Relaxed structures: PbAl2S4

One point defect at a time was put into PbAl2S4: S vacancy (site 2 of 2); F interstitial; H interstitial. The perfect cell has 28 atoms. Its lattice was held, and the atoms relaxed.

PbAl2S4 (Cccm), relaxed in PBEsol (GPAW):
{"group": "Cccm", "cell": {"a": 5.929, "b": 10.282, "c": 10.339}, "sites": [["Al", "8l", 0.0014, 0.2379, 0.5], ["Pb", "4b", 0, 0.5, 0.25], ["S", "8k", 0.25, 0.25, 0.3331], ["S", "8l", 0.2319, 0.4164, 0]]}

A neutral S vacancy (site 2 of 2) in PbAl2S4 (Cccm), 28-atom cell, relaxed in PBEsol (GPAW):
27
Lattice="-5.9292 0 0 -2.9646 5.1409 0 0 0 -20.6779" pbc="T T T"
Al -5.882 2.49 -20.669
S -4.282 0.905 -20.626
Al -2.901 2.742 -20.649
S -7.331 2.66 -18.932
Pb -2.852 0.092 -18.053
S -4.267 2.75 -17.184
Al -2.751 2.91 -15.501
S -1.355 1.086 -15.432
Al -5.694 2.68 -15.415
S -7.09 4.495 -15.441
S -4.177 2.845 -13.72
Pb -2.592 0.504 -12.786
S -4.61 0.623 -10.526
Al -6.324 2.175 -10.546
Al -3.161 2.428 -10.379
S -4.835 3.975 -10.396
S -1.686 2.331 -8.643
Pb -6.087 4.906 -7.802
S -4.594 2.445 -6.926
S -1.708 0.75 -5.216
Al -6.036 2.336 -5.17
Al -3.088 2.587 -5.226
S -7.416 4.172 -5.177
S -4.53 2.483 -3.471
Pb -5.97 5.096 -2.587
S -7.381 2.569 -1.707
S -4.501 4.326 -0.02

A neutral F interstitial in PbAl2S4 (Cccm), 28-atom cell, spin-polarized, relaxed in PBEsol (GPAW):
29
Lattice="-5.9292 0 0 -2.9646 5.1409 0 0 0 -20.6779" pbc="T T T"
S -4.565 0.814 -20.67
S -1.679 2.572 -18.979
Pb -3.091 0.033 -18.138
S -4.554 2.646 -17.292
S -1.665 0.966 -15.582
Al -3.046 2.802 -15.599
S -7.379 4.392 -15.558
Al -5.996 2.555 -15.537
S -4.489 2.717 -13.849
Pb -3.027 0.23 -12.955
S -7.365 2.792 -12.171
S -4.484 4.554 -10.466
S -4.264 1.128 -10.39
Al -5.867 2.705 -10.448
Al -2.891 2.959 -10.433
S -7.327 2.932 -8.744
Pb -2.463 0.357 -7.758
F -6.039 0.899 -7.028
S -4.113 2.908 -6.922
Al -5.879 2.045 -5.676
S -7.157 4.013 -5.272
Al -3.008 2.652 -4.981
S -1.779 0.741 -4.867
S -4.735 2.239 -3.604
Pb -6.275 4.99 -2.652
S -1.727 2.468 -1.743
S -4.767 4.237 -0.066
Al -6.155 2.409 -0.034
Al -3.176 2.646 -0.015

A neutral H interstitial in PbAl2S4 (Cccm), 28-atom cell, spin-polarized, relaxed in PBEsol (GPAW):
29
Lattice="-5.9292 0 0 -2.9646 5.1409 0 0 0 -20.6779" pbc="T T T"
Al -5.975 2.414 -20.653
S -4.381 0.827 -20.637
Al -2.995 2.66 -20.635
S -4.588 4.249 -20.649
S -1.509 2.54 -18.918
Pb -5.941 5.101 -18.134
S -4.448 2.538 -17.272
S -1.575 0.821 -15.552
Al -2.962 2.655 -15.566
Al -5.907 2.406 -15.545
S -7.296 4.243 -15.543
S -4.42 2.538 -13.831
Pb -5.954 5.134 -13.057
S -7.321 2.533 -12.145
S -4.42 4.276 -10.521
S -4.266 0.858 -10.38
Al -5.864 2.437 -10.411
Al -2.839 2.635 -10.413
H -4.676 4.716 -9.024
S -7.324 2.595 -8.687
Pb -3.284 0.029 -7.596
S -4.548 2.672 -6.788
S -1.707 0.87 -5.141
Al -6.03 2.449 -5.084
Al -3.092 2.696 -5.052
S -7.427 4.278 -4.99
S -4.567 2.528 -3.343
Pb -5.981 5.101 -2.544
S -1.532 2.544 -1.681
